Relaxed structures: V4PS8

One point defect at a time was put into V4PS8: S vacancy (4-fold site); V-on-S antisite (4-fold site); V vacancy. The perfect cell has 26 atoms. Its lattice was held, and the atoms relaxed.

A neutral S vacancy (4-fold site) in V4PS8 (F-43m), 26-atom cell, spin-polarized, relaxed in PBEsol:
25
Lattice="-4.7194 0 -4.7194 -4.7194 0 4.7194 0 9.4387 0" pbc="T T T"
P -4.62 9.326 -4.62
V -3.786 5.624 -3.786
S -3.479 3.447 -3.479
S -3.451 6.089 -1.427
S -5.975 3.495 -1.256
S -1.258 3.531 -1.258
S -1.299 8.233 -1.299
S -3.493 1.228 -1.234
S -5.958 8.179 -1.239
V -5.716 0.956 -0.997
V -1.001 5.762 -1.001
V -3.736 8.455 -0.899
P -4.717 4.764 0.002
V -3.711 0.975 1.008
V -0.981 3.741 0.971
V -5.619 8.455 0.983
S -5.954 1.228 1.226
S -1.234 1.254 1.216
S -1.277 5.972 1.213
S -6.146 6.089 1.269
S -3.437 8.174 1.282
S -3.36 3.336 1.36
S -3.506 5.972 3.442
S -3.504 1.254 3.485
V -3.748 3.741 3.738

A neutral V-on-S antisite (4-fold site) in V4PS8 (F-43m), 26-atom cell, spin-polarized, relaxed in PBEsol:
26
Lattice="-4.7194 0 -4.7194 -4.7194 0 4.7194 0 9.4387 0" pbc="T T T"
P -4.575 9.378 -4.575
V -3.79 5.601 -3.79
S -5.954 1.236 -3.469
S -3.497 3.41 -3.497
V -2.907 0.013 -2.907
S -1.523 8.038 -1.523
S -3.563 5.985 -1.371
S -6.028 3.44 -1.309
S -1.287 3.433 -1.287
S -5.992 8.083 -1.273
S -8.189 1.236 -1.234
S -3.489 1.26 -1.153
V -1.074 5.658 -1.074
V -5.69 0.872 -0.971
V -3.779 8.381 -0.949
P -4.77 4.677 -0.051
V -0.994 3.696 0.937
V -5.669 8.381 0.941
V -3.682 0.943 1.037
S -1.289 5.933 1.15
S -5.872 1.26 1.231
S -6.09 5.985 1.157
S -3.446 8.156 1.273
S -3.324 3.299 1.395
S -3.57 5.933 3.43
V -3.783 3.696 3.725

A neutral V vacancy in V4PS8 (F-43m), 26-atom cell, spin-polarized, relaxed in PBEsol:
25
Lattice="-4.7194 0 -4.7194 -4.7194 0 4.7194 0 9.4387 0" pbc="T T T"
V -3.733 5.682 -3.733
S -3.485 3.448 -3.486
S -3.345 8.037 -3.345
S -3.469 1.23 -1.263
S -5.992 3.426 -1.273
S -1.251 8.299 -1.251
S -1.21 3.52 -1.21
S -3.488 5.953 -1.218
S -5.966 8.174 -1.247
V -3.739 8.44 -0.985
V -5.669 0.942 -0.95
P -0.03 0.04 -0.03
P -4.761 4.788 -0.042
V -3.757 1.013 0.962
V -0.994 3.761 0.962
V -5.704 8.44 0.98
S -1.195 5.93 1.187
S -5.937 5.953 1.232
S -3.48 8.227 1.239
S -5.982 1.23 1.251
S -1.322 1.293 1.288
S -3.464 3.48 1.256
S -3.431 1.293 3.398
S -3.532 5.93 3.525
V -3.757 3.761 3.726
